MoFeCuIn (P4mm)

The starting structure is that of MnZn (Pm-3m), with Mn replaced by equal parts of Mo and Fe and Zn replaced by equal parts of Cu and In in one ordered arrangement.

PBEsol: plane-wave DFT (GPAW), gave the structure
PET-OMat-S: machine-learned potential, relaxed for itself

Computing times, on virtual CPUs of a shared server
Method | k-points | One run
PBEsol (GPAW) | 13×13×7 | 1.9 min on 6 CPUs
PET-OMat-S | n/a | under 1 s on 1 CPU
One run is the wall time to compute the 4-atom cell from scratch, at fixed geometry with those k-points, plus any analysis of its bands, orbitals and charges, which differs between methods.

A machine-learned potential finds that this structure, once disturbed, distorts and gains at least 70 meV per atom. The density of states is a broadened average over interpolated bands, and can be 20% or more from the value at the Fermi level itself. The Fermi velocity is from interpolated bands, which at times puts it 10 to 20% too low. Bulk MoFeCuIn was computed with parallel spins. At its relaxed geometry under PBEsol, the lower of two antiparallel starts ends within 15 meV per magnetic atom, so the true order is left open.

data_MoFeCuIn
_symmetry_space_group_name_H-M 'P4mm'
_symmetry_Int_Tables_number 99
_cell_length_a 3.087
_cell_length_b 3.087
_cell_length_c 6.112
_cell_angle_alpha 90
_cell_angle_beta 90
_cell_angle_gamma 90
loop_
_atom_site_label
_atom_site_fract_x
_atom_site_fract_y
_atom_site_fract_z
Fe1 0 0 0.5464
Cu1 0.5 0.5 0.7284
Mo1 0 0 0.955
In1 0.5 0.5 0.2702

At 0 K, PET-OMat-S finds it unstable against strain. In PBEsol it is unstable against its elements.

Property | Method and value
Formation energy (eV/atom) | PBEsol gives 0.350, PET-OMat-S gives 0.383
Spin moment per atom (μB) | PBEsol gives 0.53
Volume per atom (Å³) | PBEsol gives 14.56, PET-OMat-S gives 15.03
Density of states at E_F (states/eV per atom) | PBEsol gives 0.80
Mean Fermi velocity (10⁵ m/s) | PBEsol gives 2.9

It has no band gap in PBEsol, and the states at the Fermi level are mainly Fe d and Mo d.